Relaxed structures: WRuO4

Biaxial strain was applied to WRuO4 in the (001) plane. Positive strain is tensile. Indices refer to the conventional cell of the ordered crystal (Cmmm). On the tetragonal axes of the simpler crystal in which Ru and W aren't told apart, (001) is of the type {001}. The atoms and the rest of the lattice relaxed, so that the only stress is the imposed one.

WRuO4 (Cmmm), -2.4% biaxial strain in the (001) plane, relaxed in PBE (VASP):
{"group": "Cmmm", "cell": {"a": 6.654, "b": 6.743, "c": 2.924}, "sites": [["O", "4g", 0.2113, 0.5, 0], ["O", "4j", 0, 0.2032, 0.5], ["Ru", "2c", 0, 0.5, 0.5], ["W", "2a", 0, 0, 0]]}

WRuO4 (Cmmm), -1.2% biaxial strain in the (001) plane, relaxed in PBE (VASP):
{"group": "Cmmm", "cell": {"a": 6.735, "b": 6.826, "c": 2.874}, "sites": [["O", "4g", 0.2138, 0.5, 0], ["O", "4j", 0, 0.205, 0.5], ["Ru", "2c", 0, 0.5, 0.5], ["W", "2a", 0, 0, 0]]}

WRuO4 (Cmmm), +1.2% biaxial strain in the (001) plane, relaxed in PBE (VASP):
{"group": "Cmmm", "cell": {"a": 6.899, "b": 6.992, "c": 2.797}, "sites": [["O", "4g", 0.2171, 0.5, 0], ["O", "4j", 0, 0.2075, 0.5], ["Ru", "2c", 0, 0.5, 0.5], ["W", "2a", 0, 0, 0]]}

WRuO4 (Cmmm), +2.4% biaxial strain in the (001) plane, relaxed in PBE (VASP):
{"group": "Cmmm", "cell": {"a": 6.981, "b": 7.075, "c": 2.773}, "sites": [["O", "4g", 0.2182, 0.5, 0], ["O", "4j", 0, 0.2078, 0.5], ["Ru", "2c", 0, 0.5, 0.5], ["W", "2a", 0, 0, 0]]}

WRuO4 (Cmmm), +2.4% biaxial strain in the (001) plane, other dimensions held, relaxed in PBE (VASP):
{"group": "Cmmm", "cell": {"a": 6.981, "b": 7.075, "c": 2.83}, "sites": [["O", "4g", 0.2176, 0.5, 0], ["O", "4j", 0, 0.2049, 0.5], ["Ru", "2c", 0, 0.5, 0.5], ["W", "2a", 0, 0, 0]]}
